Crystal record: Cd5Hg2SeTe6 (Imm2)

The starting structure is that of CdTe (F-43m), with 2/7 of the Cd replaced by Hg and 1/7 of the Te replaced by Se in one ordered arrangement.

r2SCAN: meta-GGA DFT (our DFT code), gave the structure
PBE: plane-wave DFT (our DFT code), relaxed for itself
PET-OMAD-S+D3(BJ): machine-learned potential, relaxed for itself

Computing times, on virtual CPUs of a shared Intel Xeon (Granite Rapids) server
Method | k-points | One run
r2SCAN (our DFT code) | 6×6×6 | 3.3 min on 8 CPUs
r2SCAN (VASP) | 6×6×6 | not given
PBE (our DFT code) | 6×6×6 | 4.9 min on 4 CPUs
r2SCAN+D4 (our DFT code) | 6×6×6 | 5.5 min on 2 CPUs
PET-OMAD-S+D3(BJ) | n/a | under 1 s on 1 CPU
One run is the wall time to compute the 14-atom cell from scratch, at fixed geometry with those k-points, plus any analysis of its bands, orbitals and charges, which differs between methods.

Spin-orbit coupling is left out of the properties listed below, though the crystal holds Hg and Te.

The crystal is orthorhombic (Imm2). Its primitive cell in fractional coordinates:
a, b, c = 4.603, 6.486, 16.582 Å; α, β, γ = 101.28°, 97.98°, 90°
Se 0 0.2511 0
Cd 0.0665 0.0702 0.1329
Cd 0.2126 0.2173 0.4251
Cd 0.7874 0.7922 0.5749
Cd 0.9335 0.9373 0.8671
Cd 0.5 0.4719 0
Te 0.5685 0.817 0.137
Te 0.1399 0.3888 0.2797
Te 0.7146 0.9666 0.4293
Te 0.2854 0.5373 0.5707
Te 0.8601 0.1091 0.7203
Te 0.4315 0.68 0.863
Hg 0.6422 0.6477 0.2844
Hg 0.3578 0.3634 0.7156

Property | r2SCAN | PBE | PET-OMAD-S+D3(BJ)
Band gap (eV) | 0.55 | 0.06 | n/a
Formation energy (eV/atom) | −0.481 | −0.394 | −0.229
Volume per atom (Å³) | 34.33 | 35.39 | 32.17
Bulk modulus (GPa) | n/a | n/a | 46
Harmonic-mean electron mass (m_e) | 0.055 | n/a | n/a

In r2SCAN the gap is direct; the valence edge is mainly Te p; the conduction edge is mainly Cd s, Te s and Hg s.

At 0 K, PET-OMAD-S+D3(BJ) finds no imaginary vibration in a supercell of 56 atoms.